Relaxed structures: TiVNi2Si4

In TiVNi2Si4, every Ni atom was replaced by Ru or Pd. Each began in the structure of TiVNi2Si4, and the atoms and the lattice relaxed within its symmetry.

TiVNi2Si4 (P4/mmm), spin-polarized, relaxed in r2SCAN:
{"group": "P4/mmm", "cell": {"a": 3.787, "c": 6.787}, "sites": [["Ni", "1a", 0, 0, 0], ["Ni", "1b", 0, 0, 0.5], ["Si", "4i", 0, 0.5, 0.2603], ["Ti", "1c", 0.5, 0.5, 0], ["V", "1d", 0.5, 0.5, 0.5]]}

TiVNi2Si4 (P4/mmm), spin-polarized, relaxed in HSE06:
{"group": "P4/mmm", "cell": {"a": 3.79, "c": 6.763}, "sites": [["Ni", "1a", 0, 0, 0], ["Ni", "1b", 0, 0, 0.5], ["Si", "4i", 0, 0.5, 0.2605], ["Ti", "1c", 0.5, 0.5, 0], ["V", "1d", 0.5, 0.5, 0.5]]}

TiVRu2Si4 (P4/mmm), relaxed in r2SCAN:
{"group": "P4/mmm", "cell": {"a": 4.216, "c": 5.832}, "sites": [["Ru", "1a", 0, 0, 0], ["Ru", "1b", 0, 0, 0.5], ["Si", "4i", 0, 0.5, 0.2676], ["Ti", "1c", 0.5, 0.5, 0], ["V", "1d", 0.5, 0.5, 0.5]]}

TiVRu2Si4 (P4/mmm), relaxed in HSE06:
{"group": "P4/mmm", "cell": {"a": 4.222, "c": 5.752}, "sites": [["Ru", "1a", 0, 0, 0], ["Ru", "1b", 0, 0, 0.5], ["Si", "4i", 0, 0.5, 0.2682], ["Ti", "1c", 0.5, 0.5, 0], ["V", "1d", 0.5, 0.5, 0.5]]}

TiVPd2Si4 (P4/mmm), relaxed in HSE06:
{"group": "P4/mmm", "cell": {"a": 4.103, "c": 6.44}, "sites": [["Pd", "1a", 0, 0, 0], ["Pd", "1b", 0, 0, 0.5], ["Si", "4i", 0, 0.5, 0.2682], ["Ti", "1c", 0.5, 0.5, 0], ["V", "1d", 0.5, 0.5, 0.5]]}

TiVRu2Si4 (P4/mmm), held on the lattice of TiVNi2Si4, spin-polarized, relaxed in PBEsol:
{"group": "P4/mmm", "cell": {"a": 3.788, "c": 6.729}, "sites": [["Ru", "1a", 0, 0, 0], ["Ru", "1b", 0, 0, 0.5], ["Si", "4i", 0, 0.5, 0.2583], ["Ti", "1c", 0.5, 0.5, 0], ["V", "1d", 0.5, 0.5, 0.5]]}

TiVRu2Si4 (P4/mmm), held on the lattice of TiVNi2Si4, spin-polarized, relaxed in r2SCAN:
{"group": "P4/mmm", "cell": {"a": 3.787, "c": 6.786}, "sites": [["Ru", "1a", 0, 0, 0], ["Ru", "1b", 0, 0, 0.5], ["Si", "4i", 0, 0.5, 0.2593], ["Ti", "1c", 0.5, 0.5, 0], ["V", "1d", 0.5, 0.5, 0.5]]}

TiVRu2Si4 (P4/mmm), held on the lattice of TiVNi2Si4, spin-polarized, relaxed in HSE06 (doubtful):
{"group": "P4/mmm", "cell": {"a": 3.79, "c": 6.763}, "sites": [["Ru", "1a", 0, 0, 0], ["Ru", "1b", 0, 0, 0.5], ["Si", "4i", 0, 0.5, 0.2611], ["Ti", "1c", 0.5, 0.5, 0], ["V", "1d", 0.5, 0.5, 0.5]]}
